LaLuS2 (R-3m)

LaLuS2 was built from LaYS2 (R-3m) by replacing Y by Lu.

r2SCAN: meta-GGA DFT, gave the structure
HSE06: hybrid DFT, relaxed for itself

Computing times, on virtual CPUs of a shared Intel Xeon server
Method | k-points | One run
r2SCAN | 11×11×11 | 86 s on 1 CPU
r2SCAN+rVV10 | 11×11×11 | 68 s on 1 CPU
HSE06 | 9×9×9 | 87 s on 6 CPUs
HISS | 9×9×9 | 83 s on 6 CPUs
One run is the wall time to compute the 4-atom cell from scratch, at fixed geometry with those k-points, plus any analysis of its bands, orbitals and charges, which differs between methods.

The formation energy's elemental references include the S8 molecule. The plasma energy is the unscreened one, from the bands' slopes on the Fermi surface, which was sampled on a fine grid of its own, and not on the k-mesh. It is not the plasmon's energy, which is shifted by transitions between bands. Among metals that have been measured, Drude fits to optical data mostly come within 10% of such values for simple and noble metals. They are up to about 40% lower for transition metals and their compounds, and lower still for strongly correlated ones. The mean over directions is a root mean square. The resistivity is only the part that phonons cause in a perfect, ordered crystal, by the Boltzmann equation with harmonic phonons and no thermal expansion. In tests, half of 74 compounds measured 1.1 to 2 times r2SCAN's value, or 1.2 to 2.1 times PBEsol's, in part from their defects. A quarter measured more, carbides often several times as much, and a few about a third less than was computed. The mean over directions is the inverse of the mean conductivity, and is near a polycrystal's value. HSE06 tends to make a metal's bands too wide and its moments too large, so a GGA is often nearer to measurement.

The crystal is trigonal (R-3m). Its primitive cell in extended XYZ format, in Å:
4
Lattice="3.8999 0 0 -1.9499 -3.3774 0 0 2.2516 -6.7696" pbc="T T T"
S 1.95 -1.126 -1.911
S 0 0 -4.859
Lu 1.95 1.126 -3.385
La 0 0 0

Formation energy (eV/atom): r2SCAN gives −2.296, HSE06 gives −2.205
Volume per atom (Å³): r2SCAN gives 22.29, HSE06 gives 22.21
Resistivity from phonons at 300 K (mean over directions), in μΩ cm: r2SCAN gives 20.9
Drude plasma energy (mean over directions), in eV: r2SCAN gives 5.05

It has no band gap in r2SCAN, and the states at the Fermi level are mainly La d and Lu d. It has none in HSE06 or HISS either. PBEsol in a DFT program disagrees on the resistivity from phonons at 300 K (mean over directions), giving 14.6 μΩ cm.

At 0 K, r2SCAN finds no imaginary vibration in a supercell of 256 atoms.